Relaxed structures: TiW4Ru5

Biaxial strain was applied to TiW4Ru5 in the (001) plane. Positive strain is tensile. The atoms and the rest of the lattice relaxed, so that the only stress is the imposed one.

TiW4Ru5 (P4/mmm), relaxed in revTPSS (VASP):
{"group": "P4/mmm", "cell": {"a": 2.844, "c": 17.812}, "sites": [["Ru", "1c", 0.5, 0.5, 0], ["Ru", "2h", 0.5, 0.5, 0.2045], ["Ru", "2h", 0.5, 0.5, 0.4091], ["Ti", "1b", 0, 0, 0.5], ["W", "2g", 0, 0, 0.1024], ["W", "2g", 0, 0, 0.3076]]}

TiW4Ru5 (P4/mmm), +0.8% biaxial strain in the (001) plane, relaxed in r2SCAN (VASP):
{"group": "P4/mmm", "cell": {"a": 2.892, "c": 17.747}, "sites": [["Ru", "1c", 0.5, 0.5, 0], ["Ru", "2h", 0.5, 0.5, 0.2049], ["Ru", "2h", 0.5, 0.5, 0.4102], ["Ti", "1b", 0, 0, 0.5], ["W", "2g", 0, 0, 0.1026], ["W", "2g", 0, 0, 0.3083]]}

TiW4Ru5 (P4/mmm), +0.8% biaxial strain in the (001) plane, relaxed in PBEsol (VASP):
{"group": "P4/mmm", "cell": {"a": 2.871, "c": 17.7}, "sites": [["Ru", "1c", 0.5, 0.5, 0], ["Ru", "2h", 0.5, 0.5, 0.2051], ["Ru", "2h", 0.5, 0.5, 0.4104], ["Ti", "1b", 0, 0, 0.5], ["W", "2g", 0, 0, 0.1027], ["W", "2g", 0, 0, 0.3086]]}

TiW4Ru5 (P4/mmm), +1.6% biaxial strain in the (001) plane, relaxed in r2SCAN (VASP):
{"group": "P4/mmm", "cell": {"a": 2.915, "c": 17.602}, "sites": [["Ru", "1c", 0.5, 0.5, 0], ["Ru", "2h", 0.5, 0.5, 0.2051], ["Ru", "2h", 0.5, 0.5, 0.4103], ["Ti", "1b", 0, 0, 0.5], ["W", "2g", 0, 0, 0.1027], ["W", "2g", 0, 0, 0.3085]]}

TiW4Ru5 (P4/mmm), +1.6% biaxial strain in the (001) plane, relaxed in PBEsol (VASP):
{"group": "P4/mmm", "cell": {"a": 2.893, "c": 17.555}, "sites": [["Ru", "1c", 0.5, 0.5, 0], ["Ru", "2h", 0.5, 0.5, 0.2051], ["Ru", "2h", 0.5, 0.5, 0.4106], ["Ti", "1b", 0, 0, 0.5], ["W", "2g", 0, 0, 0.1028], ["W", "2g", 0, 0, 0.3087]]}

TiW4Ru5 (P4/mmm), +2.4% biaxial strain in the (001) plane, relaxed in r2SCAN (VASP):
{"group": "P4/mmm", "cell": {"a": 2.938, "c": 17.446}, "sites": [["Ru", "1c", 0.5, 0.5, 0], ["Ru", "2h", 0.5, 0.5, 0.2052], ["Ru", "2h", 0.5, 0.5, 0.4103], ["Ti", "1b", 0, 0, 0.5], ["W", "2g", 0, 0, 0.1028], ["W", "2g", 0, 0, 0.3086]]}

TiW4Ru5 (P4/mmm), +2.4% biaxial strain in the (001) plane, relaxed in PBEsol (VASP):
{"group": "P4/mmm", "cell": {"a": 2.916, "c": 17.403}, "sites": [["Ru", "1c", 0.5, 0.5, 0], ["Ru", "2h", 0.5, 0.5, 0.2052], ["Ru", "2h", 0.5, 0.5, 0.4107], ["Ti", "1b", 0, 0, 0.5], ["W", "2g", 0, 0, 0.1029], ["W", "2g", 0, 0, 0.3089]]}

TiW4Ru5 (P4/mmm), +2.4% biaxial strain in the (001) plane, relaxed in revTPSS (VASP):
{"group": "P4/mmm", "cell": {"a": 2.913, "c": 17.35}, "sites": [["Ru", "1c", 0.5, 0.5, 0], ["Ru", "2h", 0.5, 0.5, 0.2047], ["Ru", "2h", 0.5, 0.5, 0.4096], ["Ti", "1b", 0, 0, 0.5], ["W", "2g", 0, 0, 0.1027], ["W", "2g", 0, 0, 0.3082]]}

TiW4Ru5 (P4/mmm), +2.4% biaxial strain in the (001) plane, other dimensions held, relaxed in r2SCAN (VASP):
{"group": "P4/mmm", "cell": {"a": 2.938, "c": 17.892}, "sites": [["Ru", "1c", 0.5, 0.5, 0], ["Ru", "2h", 0.5, 0.5, 0.2048], ["Ru", "2h", 0.5, 0.5, 0.4098], ["Ti", "1b", 0, 0, 0.5], ["W", "2g", 0, 0, 0.1026], ["W", "2g", 0, 0, 0.3082]]}

TiW4Ru5 (P4/mmm), +2.4% biaxial strain in the (001) plane, other dimensions held, relaxed in PBEsol (VASP):
{"group": "P4/mmm", "cell": {"a": 2.916, "c": 17.853}, "sites": [["Ru", "1c", 0.5, 0.5, 0], ["Ru", "2h", 0.5, 0.5, 0.2049], ["Ru", "2h", 0.5, 0.5, 0.41], ["Ti", "1b", 0, 0, 0.5], ["W", "2g", 0, 0, 0.1027], ["W", "2g", 0, 0, 0.3084]]}
